Tetragonal Y2LuInO from first principles

This crystal was derived from Y2ScInO (P4/mmm) by replacing Sc by Lu.

Our DFT code relaxed the cell in r2SCAN, with our DFT code's soft PAW datasets, plane waves to 500 eV, Gaussian smearing of 0.1 eV. A copy was also relaxed with PBEsol (our DFT code).

Computing times, on virtual CPUs of a shared AMD EPYC server
Method | k-points | One run
r2SCAN (our DFT code) | 8×8×9 | 32 s on 1 CPU
PBEsol (our DFT code) | 8×8×9 | 21 s on 1 CPU
r2SCAN+D3(BJ)-ATM (our DFT code) | 8×8×9 | 22 s on 1 CPU
mBEEF (VASP) | 8×8×9 | not given
HSE06 (our DFT code) | 7×7×7 | 28 s on 4 CPUs
HSEsol (our DFT code) | 7×7×7 | 41 s on 4 CPUs
One run is the wall time to compute the 5-atom cell from scratch, at fixed geometry with those k-points, plus any analysis of its bands, orbitals and charges, which differs between methods.

The plasma energy is the unscreened one, from the bands' slopes on the Fermi surface, which was sampled on a fine grid of its own, and not on the k-mesh. It is not the plasmon's energy, which is shifted by transitions between bands. Among metals that have been measured, Drude fits to optical data mostly come within 10% of such values for simple and noble metals. They are up to about 40% lower for transition metals and their compounds, and lower still for strongly correlated ones. The mean over directions is a root mean square. The resistivity is only the part that phonons cause in a perfect, ordered crystal, by the Boltzmann equation with harmonic phonons and no thermal expansion. In tests, half of 74 compounds measured 1.1 to 2 times r2SCAN's value, or 1.2 to 2.1 times PBEsol's, in part from their defects. A quarter measured more, carbides often several times as much, and a few about a third less than was computed. Oxides are less sure: in IrO₂, both functionals give only about a quarter of a clean crystal's value. The mean over directions is the inverse of the mean conductivity, and is near a polycrystal's value.

Method | Formation energy (eV/atom) | Volume per atom (Å³) | Resistivity from phonons at 300 K (mean over directions), in μΩ cm | Drude plasma energy (mean over directions), in eV
r2SCAN | −1.552 | 21.22 | 42.3 | 3.92
PBEsol | −1.489 | 20.56 | 29.5 | 4.00

It has no band gap in r2SCAN, and the states at the Fermi level are mainly Y d and Lu d. It has none in HSE06 or HSEsol either.

At 0 K, r2SCAN finds no imaginary vibration in a supercell of 135 atoms, though the machine-learned potential SevenNet-l3i5 finds it unstable, with imaginary vibration in a supercell of 40 atoms (down to 47i cm⁻¹).

data_Y2LuInO
_symmetry_space_group_name_H-M 'P4/mmm'
_symmetry_Int_Tables_number 123
_cell_length_a 4.805
_cell_length_b 4.805
_cell_length_c 4.595
_cell_angle_alpha 90
_cell_angle_beta 90
_cell_angle_gamma 90
loop_
_atom_site_label
_atom_site_fract_x
_atom_site_fract_y
_atom_site_fract_z
O1 0 0 0.5
Lu1 0 0 0
Y1 0 0.5 0.5
In1 0.5 0.5 0